Relaxed structures: AgTeSe4

Films of AgTeSe4 with (110) faces were cut to different thicknesses. Each has the bulk's composition, and bare surfaces. Indices refer to the conventional cell of the ordered crystal (P2/c). The in-plane lattice was held at the bulk's, and all atoms relaxed.

The (110) surface of AgTeSe4 (P2/c), 4.0 Å film, relaxed in PBEsol:
12
Lattice="8.7853 0.0025 0 -1.6605 9.0986 0 0 0 15.4074" pbc="T T F"
Se 7.304 1.557 6.79
Se 7.19 6.641 6.992
Se 1.767 2.655 7.127
Se 2.096 5.814 7.173
Te 0.885 0.107 7.38
Ag 3.822 9.077 7.534
Ag -0.022 4.656 7.873
Te 4.576 4.527 8.028
Se 1.704 7.919 8.235
Se 3.693 1.98 8.28
Se 5.395 7.095 8.415
Se 6.942 3.08 8.617

The (110) surface of AgTeSe4 (P2/c), 7.9 Å film, relaxed in PBEsol:
24
Lattice="8.7853 0.0025 0 -1.6605 9.0986 0 0 0 19.3706" pbc="T T F"
Se 7.204 1.197 6.684
Se 2.406 6.05 6.881
Se 2.043 2.472 6.982
Se 7.354 6.309 7.041
Te -0.664 8.99 7.203
Ag 0.434 4.485 7.482
Se 7.2 3.028 8.157
Se 1.739 7.898 8.179
Ag 5.183 0.705 8.254
Te 4.095 4.936 8.941
Se 5.969 6.841 8.904
Se 3.123 2.138 9.05
Se 0.675 4.813 10.321
Te -0.297 2.014 10.429
Se 6.615 0.112 10.467
Ag 7.4 6.248 11.117
Se 5.384 3.925 11.214
Se 0.398 8.151 11.192
Ag 3.365 2.465 11.888
Te 2.802 7.059 12.167
Se 5.229 0.644 12.33
Se 1.755 4.478 12.389
Se 1.392 0.9 12.49
Se 5.38 5.756 12.687

The (110) surface of AgTeSe4 (P2/c), 11.9 Å film, relaxed in PBEsol:
36
Lattice="8.7853 0.0025 0 -1.6605 9.0986 0 0 0 23.3339" pbc="T T F"
Se 7.134 1.173 6.917
Se 2.383 6.028 6.888
Se 7.418 6.181 6.938
Se 2.036 2.359 7.094
Te -0.731 8.983 7.269
Ag 0.465 4.415 7.522
Se 1.77 7.923 8.14
Se 7.181 3.078 8.247
Ag 5.172 0.797 8.698
Se 6.08 6.748 8.803
Te 4.07 4.933 8.934
Se 3.06 2.188 9.229
Se 0.702 4.67 10.53
Se 5.115 8.978 10.593
Te -0.372 2.089 10.715
Se 0.682 8.366 10.881
Se 5.312 3.655 11.017
Ag -1.145 6.529 11.02
Ag 3.281 2.737 12.314
Se 5.609 5.613 12.317
Se 1.454 0.9 12.453
Te 2.507 7.177 12.619
Se 5.806 0.291 12.741
Se 1.434 4.596 12.804
Se -0.924 7.078 14.105
Te 6.851 4.336 14.4
Se 4.841 2.521 14.531
Ag 5.749 8.471 14.636
Se 3.74 6.191 15.086
Se 0.366 1.343 15.194
Ag 1.671 4.851 15.812
Te 2.867 0.284 16.065
Se 0.1 6.908 16.24
Se 3.503 3.087 16.396
Se -0.247 3.238 16.446
Se 3.787 8.095 16.417
